Relaxed structures: In5Sn

In In5Sn, every Sn atom was replaced by Al, Zn or Ga. Each began in the structure of In5Sn, and the atoms and the lattice relaxed within its symmetry.

In5Sn (C2/m), relaxed in PBEsol:
{"group": "C2/m", "cell": {"a": 5.968, "b": 9.405, "c": 6.127, "beta": 115.94}, "sites": [["In", "2a", 0, 0, 0], ["In", "4g", 0, 0.3337, 0], ["In", "4h", 0, 0.1655, 0.5], ["Sn", "2d", 0, 0.5, 0.5]]}

In5Sn (C2/m), relaxed in r2SCAN:
{"group": "C2/m", "cell": {"a": 6.09, "b": 9.405, "c": 6.344, "beta": 118.48}, "sites": [["In", "2a", 0, 0, 0], ["In", "4g", 0, 0.3339, 0], ["In", "4h", 0, 0.1653, 0.5], ["Sn", "2d", 0, 0.5, 0.5]]}

In5Sn (C2/m), relaxed in HSE06:
{"group": "C2/m", "cell": {"a": 6.242, "b": 9.616, "c": 6.084, "beta": 118.24}, "sites": [["In", "2a", 0, 0, 0], ["In", "4g", 0, 0.3342, 0], ["In", "4h", 0, 0.1668, 0.5], ["Sn", "2d", 0, 0.5, 0.5]]}

In5Sn (C2/m), relaxed in HSE12s:
{"group": "C2/m", "cell": {"a": 6.25, "b": 9.612, "c": 6.087, "beta": 118.55}, "sites": [["In", "2a", 0, 0, 0], ["In", "4g", 0, 0.3343, 0], ["In", "4h", 0, 0.1671, 0.5], ["Sn", "2d", 0, 0.5, 0.5]]}

In5Al (C2/m), relaxed in HSE06 (doubtful: it relaxed to a cell whose proportions differ from the given one's by over 8%):
{"group": "C2/m", "cell": {"a": 5.732, "b": 10.113, "c": 5.419, "beta": 106.59}, "sites": [["Al", "2d", 0, 0.5, 0.5], ["In", "2a", 0, 0, 0], ["In", "4g", 0, 0.3402, 0], ["In", "4h", 0, 0.1676, 0.5]]}

In5Al (C2/m), relaxed in HSE12s (doubtful: it relaxed to a cell whose proportions differ from the given one's by over 8%):
{"group": "C2/m", "cell": {"a": 5.732, "b": 10.114, "c": 5.415, "beta": 106.64}, "sites": [["Al", "2d", 0, 0.5, 0.5], ["In", "2a", 0, 0, 0], ["In", "4g", 0, 0.3402, 0], ["In", "4h", 0, 0.1676, 0.5]]}

In5Zn (C2/m), relaxed in HSE06 (doubtful: it relaxed to a cell whose proportions differ from the given one's by over 8%):
{"group": "C2/m", "cell": {"a": 5.828, "b": 10.226, "c": 5.432, "beta": 111.85}, "sites": [["In", "2a", 0, 0, 0], ["In", "4g", 0, 0.3417, 0], ["In", "4h", 0, 0.1684, 0.5], ["Zn", "2d", 0, 0.5, 0.5]]}

In5Zn (C2/m), relaxed in HSE12s (doubtful: it relaxed to a cell whose proportions differ from the given one's by over 8%):
{"group": "C2/m", "cell": {"a": 5.862, "b": 10.23, "c": 5.412, "beta": 112.04}, "sites": [["In", "2a", 0, 0, 0], ["In", "4g", 0, 0.3419, 0], ["In", "4h", 0, 0.1685, 0.5], ["Zn", "2d", 0, 0.5, 0.5]]}

In5Ga (C2/m), relaxed in r2SCAN:
{"group": "C2/m", "cell": {"a": 6.032, "b": 9.422, "c": 5.856, "beta": 115.71}, "sites": [["Ga", "2d", 0, 0.5, 0.5], ["In", "2a", 0, 0, 0], ["In", "4g", 0, 0.3363, 0], ["In", "4h", 0, 0.1708, 0.5]]}

In5Ga (C2/m), relaxed in HSE06:
{"group": "C2/m", "cell": {"a": 5.773, "b": 9.865, "c": 5.875, "beta": 114.3}, "sites": [["Ga", "2d", 0, 0.5, 0.5], ["In", "2a", 0, 0, 0], ["In", "4g", 0, 0.3361, 0], ["In", "4h", 0, 0.1675, 0.5]]}

In5Ga (C2/m), relaxed in HSE12s:
{"group": "C2/m", "cell": {"a": 5.774, "b": 9.865, "c": 5.874, "beta": 114.39}, "sites": [["Ga", "2d", 0, 0.5, 0.5], ["In", "2a", 0, 0, 0], ["In", "4g", 0, 0.336, 0], ["In", "4h", 0, 0.1674, 0.5]]}

In5Al (C2/m), held on the lattice of In5Sn, relaxed in PBEsol:
{"group": "C2/m", "cell": {"a": 5.969, "b": 9.405, "c": 6.127, "beta": 115.94}, "sites": [["Al", "2d", 0, 0.5, 0.5], ["In", "2a", 0, 0, 0], ["In", "4g", 0, 0.336, 0], ["In", "4h", 0, 0.1702, 0.5]]}

In5Al (C2/m), held on the lattice of In5Sn, relaxed in HSE06:
{"group": "C2/m", "cell": {"a": 6.243, "b": 9.613, "c": 6.083, "beta": 118.18}, "sites": [["Al", "2d", 0, 0.5, 0.5], ["In", "2a", 0, 0, 0], ["In", "4g", 0, 0.3375, 0], ["In", "4h", 0, 0.173, 0.5]]}

In5Al (C2/m), held on the lattice of In5Sn, relaxed in HSE12s:
{"group": "C2/m", "cell": {"a": 6.258, "b": 9.595, "c": 6.085, "beta": 118.41}, "sites": [["Al", "2d", 0, 0.5, 0.5], ["In", "2a", 0, 0, 0], ["In", "4g", 0, 0.3375, 0], ["In", "4h", 0, 0.1732, 0.5]]}
